Relaxed structures: Sr2CoO2Cl2

In Sr2CoO2Cl2, one Co atom in 5 was replaced by Al, Fe or Cu. All runs used one cell of 35 atoms, in which the atoms and the lattice relaxed.

Sr2CoO2Cl2 (I4/mmm), spin-polarized, relaxed in r2SCAN:
{"group": "I4/mmm", "cell": {"a": 4.036, "c": 15.256}, "sites": [["Cl", "4e", 0, 0, 0.1797], ["Co", "2a", 0, 0, 0], ["O", "4c", 0, 0.5, 0], ["Sr", "4e", 0, 0, 0.3928]]}

Sr2CoO2Cl2 (I4/mmm), spin-polarized, relaxed in PBEsol:
{"group": "I4/mmm", "cell": {"a": 3.973, "c": 15.08}, "sites": [["Cl", "4e", 0, 0, 0.1793], ["Co", "2a", 0, 0, 0], ["O", "4c", 0, 0.5, 0], ["Sr", "4e", 0, 0, 0.3928]]}

Sr2CoO2Cl2 (I4/mmm), spin-polarized, relaxed in HSE06:
{"group": "I4/mmm", "cell": {"a": 4.061, "c": 15.315}, "sites": [["Cl", "4e", 0, 0, 0.1789], ["Co", "2a", 0, 0, 0], ["O", "4c", 0, 0.5, 0], ["Sr", "4e", 0, 0, 0.3938]]}

Sr2CoO2Cl2 (I4/mmm), spin-polarized, relaxed in HSE12:
{"group": "I4/mmm", "cell": {"a": 4.056, "c": 15.262}, "sites": [["Cl", "4e", 0, 0, 0.1791], ["Co", "2a", 0, 0, 0], ["O", "4c", 0, 0.5, 0], ["Sr", "4e", 0, 0, 0.3937]]}

Al substituting for Co in Sr2CoO2Cl2 (I4/mmm), 1 in 5, spin-polarized, relaxed in r2SCAN:
{"group": "I4/m", "cell": {"a": 9.034, "c": 15.224}, "sites": [["Al", "2a", 0, 0, 0], ["Cl", "4e", 0, 0, 0.1785], ["Cl", "16i", 0.1018, 0.3004, 0.3205], ["Co", "8h", 0.1008, 0.3011, 0.5], ["O", "4c", 0, 0.5, 0], ["O", "8h", 0.0897, 0.8158, 0], ["O", "8h", 0.104, 0.7991, 0.5], ["Sr", "4e", 0, 0, 0.3946], ["Sr", "16i", 0.102, 0.3036, 0.1072]]}

Al substituting for Co in Sr2CoO2Cl2 (I4/mmm), 1 in 5, spin-polarized, relaxed in PBEsol:
{"group": "I4/m", "cell": {"a": 8.9, "c": 15.057}, "sites": [["Al", "2a", 0, 0, 0], ["Cl", "4e", 0, 0, 0.1778], ["Cl", "16i", 0.1021, 0.3004, 0.3206], ["Co", "8h", 0.1009, 0.302, 0.5], ["O", "4c", 0, 0.5, 0], ["O", "8h", 0.0928, 0.8134, 0], ["O", "8h", 0.1018, 0.8001, 0.5], ["Sr", "4e", 0, 0, 0.3945], ["Sr", "16i", 0.1024, 0.3047, 0.1075]]}

Al substituting for Co in Sr2CoO2Cl2 (I4/mmm), 1 in 5, spin-polarized, relaxed in r2SCAN+rVV10:
{"group": "I4/m", "cell": {"a": 9.004, "c": 15.043}, "sites": [["Al", "2a", 0, 0, 0], ["Cl", "4e", 0, 0, 0.1795], ["Cl", "16i", 0.1019, 0.3004, 0.3195], ["Co", "8h", 0.1012, 0.3012, 0.5], ["O", "4c", 0, 0.5, 0], ["O", "8h", 0.0901, 0.8156, 0], ["O", "8h", 0.1035, 0.799, 0.5], ["Sr", "4e", 0, 0, 0.3937], ["Sr", "16i", 0.1019, 0.3038, 0.1081]]}

Al substituting for Co in Sr2CoO2Cl2 (I4/mmm), 1 in 5, spin-polarized, relaxed in HSE06:
{"group": "I4/m", "cell": {"a": 9.041, "c": 15.361}, "sites": [["Al", "2a", 0, 0, 0], ["Cl", "4e", 0, 0, 0.1767], ["Cl", "16i", 0.1017, 0.3003, 0.3214], ["Co", "8h", 0.0999, 0.3005, 0.5], ["O", "4c", 0, 0.5, 0], ["O", "8h", 0.0894, 0.816, 0], ["O", "8h", 0.1042, 0.799, 0.5], ["Sr", "4e", 0, 0, 0.396], ["Sr", "16i", 0.1019, 0.3034, 0.1058]]}

Al substituting for Co in Sr2CoO2Cl2 (I4/mmm), 1 in 5, spin-polarized, relaxed in HSE12:
{"group": "I4/m", "cell": {"a": 9.03, "c": 15.3}, "sites": [["Al", "2a", 0, 0, 0], ["Cl", "4e", 0, 0, 0.177], ["Cl", "16i", 0.1017, 0.3003, 0.3211], ["Co", "8h", 0.0999, 0.3003, 0.5], ["O", "4c", 0, 0.5, 0], ["O", "8h", 0.0895, 0.8162, 0], ["O", "8h", 0.1041, 0.7988, 0.5], ["Sr", "4e", 0, 0, 0.3959], ["Sr", "16i", 0.1017, 0.3033, 0.1059]]}

Fe substituting for Co in Sr2CoO2Cl2 (I4/mmm), 1 in 5, spin-polarized, relaxed in r2SCAN:
{"group": "I4/m", "cell": {"a": 9.035, "c": 15.25}, "sites": [["Cl", "4e", 0, 0, 0.1791], ["Cl", "16i", 0.1009, 0.2998, 0.32], ["Co", "8h", 0.101, 0.2997, 0.5], ["Fe", "2a", 0, 0, 0], ["O", "4c", 0, 0.5, 0], ["O", "8h", 0.0987, 0.8025, 0], ["O", "8h", 0.0999, 0.7993, 0.5], ["Sr", "4e", 0, 0, 0.3937], ["Sr", "16i", 0.1009, 0.3031, 0.1073]]}

Fe substituting for Co in Sr2CoO2Cl2 (I4/mmm), 1 in 5, spin-polarized, relaxed in PBEsol:
{"group": "I4/m", "cell": {"a": 8.894, "c": 15.088}, "sites": [["Cl", "4e", 0, 0, 0.1797], ["Cl", "16i", 0.1012, 0.2999, 0.3204], ["Co", "8h", 0.1023, 0.3003, 0.5], ["Fe", "2a", 0, 0, 0], ["O", "4c", 0, 0.5, 0], ["O", "8h", 0.0986, 0.7986, 0.5], ["O", "8h", 0.0994, 0.8027, 0], ["Sr", "4e", 0, 0, 0.3937], ["Sr", "16i", 0.1009, 0.3035, 0.1076]]}

Fe substituting for Co in Sr2CoO2Cl2 (I4/mmm), 1 in 5, spin-polarized, relaxed in r2SCAN+rVV10:
{"group": "I4/m", "cell": {"a": 9.005, "c": 15.073}, "sites": [["Cl", "4e", 0, 0, 0.1801], ["Cl", "16i", 0.101, 0.2998, 0.3192], ["Co", "8h", 0.101, 0.2998, 0.5], ["Fe", "2a", 0, 0, 0], ["O", "4c", 0, 0.5, 0], ["O", "8h", 0.0988, 0.8024, 0], ["O", "8h", 0.0998, 0.7993, 0.5], ["Sr", "4e", 0, 0, 0.3928], ["Sr", "16i", 0.1009, 0.3032, 0.1081]]}

Cu substituting for Co in Sr2CoO2Cl2 (I4/mmm), 1 in 5, spin-polarized, relaxed in r2SCAN:
{"group": "I4/m", "cell": {"a": 9.008, "c": 15.353}, "sites": [["Cl", "4e", 0, 0, 0.1881], ["Cl", "16i", 0.1002, 0.302, 0.3219], ["Co", "8h", 0.1005, 0.3012, 0.5], ["Cu", "2a", 0, 0, 0], ["O", "4c", 0, 0.5, 0], ["O", "8h", 0.0989, 0.8002, 0], ["O", "8h", 0.1018, 0.8, 0.5], ["Sr", "4e", 0, 0, 0.393], ["Sr", "16i", 0.0997, 0.2972, 0.1071]]}

Cu substituting for Co in Sr2CoO2Cl2 (I4/mmm), 1 in 5, spin-polarized, relaxed in PBEsol:
{"group": "I4/m", "cell": {"a": 8.859, "c": 15.21}, "sites": [["Cl", "4e", 0, 0, 0.1893], ["Cl", "16i", 0.099, 0.3025, 0.3225], ["Co", "8h", 0.0962, 0.3017, 0.5], ["Cu", "2a", 0, 0, 0], ["O", "4c", 0, 0.5, 0], ["O", "8h", 0.0997, 0.7965, 0], ["O", "8h", 0.1042, 0.8021, 0.5], ["Sr", "4e", 0, 0, 0.3929], ["Sr", "16i", 0.1004, 0.2957, 0.107]]}

Cu substituting for Co in Sr2CoO2Cl2 (I4/mmm), 1 in 5, spin-polarized, relaxed in r2SCAN+rVV10:
{"group": "I4/m", "cell": {"a": 8.979, "c": 15.167}, "sites": [["Cl", "4e", 0, 0, 0.1886], ["Cl", "16i", 0.1001, 0.3019, 0.3208], ["Co", "8h", 0.1006, 0.3012, 0.5], ["Cu", "2a", 0, 0, 0], ["O", "4c", 0, 0.5, 0], ["O", "8h", 0.0989, 0.8001, 0], ["O", "8h", 0.1017, 0.7999, 0.5], ["Sr", "4e", 0, 0, 0.3923], ["Sr", "16i", 0.0998, 0.2973, 0.108]]}
